BaY4In5 (P4/mmm)

The starting structure is a calculated one from the Alexandria database (agm006035641).

r2SCAN: meta-GGA DFT (our DFT code), gave the structure
HSE06: hybrid DFT (our DFT code), at the r2SCAN geometry
PBEsol: plane-wave DFT (our DFT code), relaxed for itself
PET-MAD-S 1.6: machine-learned potential, relaxed for itself

Computing times, on virtual CPUs of a shared AMD EPYC server
Method | k-points | One run
r2SCAN (our DFT code) | 8×8×2 | 53 s on 1 CPU
r2SCAN (VASP) | 8×8×2 | not given
PBEsol (our DFT code) | 8×8×2 | 49 s on 1 CPU
r2SCAN+SOC (our DFT code) | 8×8×2 | 68 s on 2 CPUs
HSE06 (our DFT code) | 8×8×2 | 58 s on 6 CPUs
PET-MAD-S 1.6 | n/a | under 1 s on 1 CPU
One run is the wall time to compute the 10-atom cell from scratch, at fixed geometry with those k-points, plus any analysis of its bands, orbitals and charges, which differs between methods.

HSE06 tends to make a metal's bands too wide and its moments too large, so a GGA is often nearer to measurement. The density of states is a broadened average over interpolated bands, and can be 20% or more from the value at the Fermi level itself.

The crystal is tetragonal (P4/mmm). Its primitive cell in POSCAR format:
BaY4In5
1.0
3.8332 0 0
0 3.8332 0
0 0 19.4313
Y In Ba
4 5 1
Direct
0 0 0.2175
0 0 0.7825
0 0 0.4063
0 0 0.5937
0.5 0.5 0.5
0.5 0.5 0.1269
0.5 0.5 0.8731
0.5 0.5 0.3125
0.5 0.5 0.6875
0 0 0

At 0 K, PBEsol finds no imaginary vibration at the zone centre, though PET-MAD-S 1.6 finds almost no stiffness against one strain.

Property | Method and value
Formation energy (eV/atom) | r2SCAN gives −0.604, PBEsol gives −0.531, PET-MAD-S 1.6 gives −0.609
Volume per atom (Å³) | r2SCAN gives 28.55, PBEsol gives 27.36, PET-MAD-S 1.6 gives 28.56
Bulk modulus (GPa) | PBEsol gives 53
Density of states at E_F (states/eV per atom) | r2SCAN gives 0.52, HSE06 gives 0.44, PBEsol gives 0.56
Highest phonon at Γ (cm⁻¹) | PBEsol gives 155, PET-MAD-S 1.6 gives 139

It has no band gap in r2SCAN. It has none in HSE06 either. With 11×11×3 k-points in place of 8×8×2, r2SCAN gives a density of states at E_F of 0.58 states/eV per atom.